Relaxed structures: Ti2MnIr2PdAl2

Biaxial strain was applied to Ti2MnIr2PdAl2 in the (001) plane. Positive strain is tensile. The atoms and the rest of the lattice relaxed, so that the only stress is the imposed one.

Ti2MnIr2PdAl2 (P-4m2), relaxed in PBEsol (VASP):
{"group": "P-4m2", "cell": {"a": 4.22, "c": 6.152}, "sites": [["Al", "2g", 0, 0.5, 0.7543], ["Ir", "1b", 0.5, 0.5, 0], ["Ir", "1d", 0, 0, 0.5], ["Mn", "1a", 0, 0, 0], ["Pd", "1c", 0.5, 0.5, 0.5], ["Ti", "2g", 0, 0.5, 0.2342]]}

Ti2MnIr2PdAl2 (P-4m2), +0.8% biaxial strain in the (001) plane, relaxed in r2SCAN (VASP):
{"group": "P-4m2", "cell": {"a": 4.282, "c": 6.103}, "sites": [["Al", "2g", 0, 0.5, 0.7551], ["Ir", "1b", 0.5, 0.5, 0], ["Ir", "1d", 0, 0, 0.5], ["Mn", "1a", 0, 0, 0], ["Pd", "1c", 0.5, 0.5, 0.5], ["Ti", "2g", 0, 0.5, 0.2359]]}

Ti2MnIr2PdAl2 (P-4m2), +0.8% biaxial strain in the (001) plane, relaxed in PBEsol (VASP):
{"group": "P-4m2", "cell": {"a": 4.254, "c": 6.087}, "sites": [["Al", "2g", 0, 0.5, 0.7536], ["Ir", "1b", 0.5, 0.5, 0], ["Ir", "1d", 0, 0, 0.5], ["Mn", "1a", 0, 0, 0], ["Pd", "1c", 0.5, 0.5, 0.5], ["Ti", "2g", 0, 0.5, 0.235]]}

Ti2MnIr2PdAl2 (P-4m2), +1.6% biaxial strain in the (001) plane, relaxed in r2SCAN (VASP):
{"group": "P-4m2", "cell": {"a": 4.316, "c": 6.051}, "sites": [["Al", "2g", 0, 0.5, 0.7547], ["Ir", "1b", 0.5, 0.5, 0], ["Ir", "1d", 0, 0, 0.5], ["Mn", "1a", 0, 0, 0], ["Pd", "1c", 0.5, 0.5, 0.5], ["Ti", "2g", 0, 0.5, 0.2366]]}

Ti2MnIr2PdAl2 (P-4m2), +1.6% biaxial strain in the (001) plane, relaxed in PBEsol (VASP):
{"group": "P-4m2", "cell": {"a": 4.288, "c": 6.03}, "sites": [["Al", "2g", 0, 0.5, 0.753], ["Ir", "1b", 0.5, 0.5, 0], ["Ir", "1d", 0, 0, 0.5], ["Mn", "1a", 0, 0, 0], ["Pd", "1c", 0.5, 0.5, 0.5], ["Ti", "2g", 0, 0.5, 0.2357]]}

Ti2MnIr2PdAl2 (P-4m2), +2.4% biaxial strain in the (001) plane, relaxed in r2SCAN (VASP):
{"group": "P-4m2", "cell": {"a": 4.35, "c": 6.001}, "sites": [["Al", "2g", 0, 0.5, 0.7544], ["Ir", "1b", 0.5, 0.5, 0], ["Ir", "1d", 0, 0, 0.5], ["Mn", "1a", 0, 0, 0], ["Pd", "1c", 0.5, 0.5, 0.5], ["Ti", "2g", 0, 0.5, 0.2373]]}

Ti2MnIr2PdAl2 (P-4m2), +2.4% biaxial strain in the (001) plane, relaxed in PBEsol (VASP):
{"group": "P-4m2", "cell": {"a": 4.321, "c": 5.976}, "sites": [["Al", "2g", 0, 0.5, 0.7525], ["Ir", "1b", 0.5, 0.5, 0], ["Ir", "1d", 0, 0, 0.5], ["Mn", "1a", 0, 0, 0], ["Pd", "1c", 0.5, 0.5, 0.5], ["Ti", "2g", 0, 0.5, 0.2364]]}

Ti2MnIr2PdAl2 (P-4m2), +2.4% biaxial strain in the (001) plane, other dimensions held, relaxed in r2SCAN (VASP):
{"group": "P-4m2", "cell": {"a": 4.35, "c": 6.165}, "sites": [["Al", "2g", 0, 0.5, 0.7548], ["Ir", "1b", 0.5, 0.5, 0], ["Ir", "1d", 0, 0, 0.5], ["Mn", "1a", 0, 0, 0], ["Pd", "1c", 0.5, 0.5, 0.5], ["Ti", "2g", 0, 0.5, 0.2358]]}

Ti2MnIr2PdAl2 (P-4m2), +2.4% biaxial strain in the (001) plane, other dimensions held, relaxed in PBEsol (VASP):
{"group": "P-4m2", "cell": {"a": 4.321, "c": 6.152}, "sites": [["Al", "2g", 0, 0.5, 0.7529], ["Ir", "1b", 0.5, 0.5, 0], ["Ir", "1d", 0, 0, 0.5], ["Mn", "1a", 0, 0, 0], ["Pd", "1c", 0.5, 0.5, 0.5], ["Ti", "2g", 0, 0.5, 0.2347]]}
